Relaxed structures: In2GaN3

Films of In2GaN3 with (100) faces were cut to different thicknesses. Each has the bulk's composition, and bare surfaces. Indices refer to the conventional cell of the ordered crystal (I-4m2). The in-plane lattice was held at the bulk's, and all atoms relaxed.

The (100) surface of In2GaN3 (I-4m2), 3.4 Å film, relaxed in PBE (VASP):
12
Lattice="3.4411 0 0 0 14.7518 0 0 0 14.7206" pbc="T T F"
N 1.721 5.982 4.91
Ga 1.721 7.772 5.414
In 0 5.009 5.484
N 0 8.558 5.729
N 0 3.257 6.571
In 0 9.989 7.236
In 1.721 2.614 7.484
N 1.721 10.633 8.149
N 1.721 1.182 8.991
In 1.721 12.384 9.236
Ga 0 0.396 9.307
N 0 13.358 9.81

The (100) surface of In2GaN3 (I-4m2), 5.2 Å film, relaxed in PBE (VASP):
18
Lattice="3.4411 0 0 0 14.7518 0 0 0 16.4411" pbc="T T F"
N 0 3.627 6.381
N 0 8.321 6.452
N 0 13.683 6.495
In 1.721 2.494 6.59
In 1.721 12.546 6.624
Ga 1.721 7.515 6.737
N 1.721 0.982 8.221
In 0 4.878 8.221
N 1.721 6.187 8.221
In 0 9.703 8.221
N 1.721 11.002 8.221
Ga 0 14.708 8.221
Ga 1.721 7.515 9.704
In 1.721 12.546 9.817
In 1.721 2.494 9.851
N 0 13.683 9.947
N 0 8.321 9.989
N 0 3.627 10.06

The (100) surface of In2GaN3 (I-4m2), 6.9 Å film, relaxed in PBE (VASP):
24
Lattice="3.4411 0 0 0 14.7518 0 0 0 18.1617" pbc="T T F"
N 0 8.271 6.344
N 0 3.481 6.419
N 0 13.9 6.63
In 1.721 2.354 6.745
Ga 1.721 7.484 6.691
In 1.721 12.747 6.728
In 0 9.78 7.936
In 0 4.85 8.083
N 1.721 6.165 8.134
N 1.721 11.076 8.084
Ga 0 0.001 8.403
N 1.721 1.026 8.454
N 0 8.402 9.707
Ga 1.721 7.377 9.759
N 0 13.541 10.027
N 0 3.7 10.078
In 1.721 12.226 10.078
In 1.721 2.404 10.226
In 0 5.371 11.434
In 0 9.73 11.417
Ga 0 0.108 11.471
N 1.721 6.524 11.531
N 1.721 10.856 11.742
N 1.721 0.895 11.817
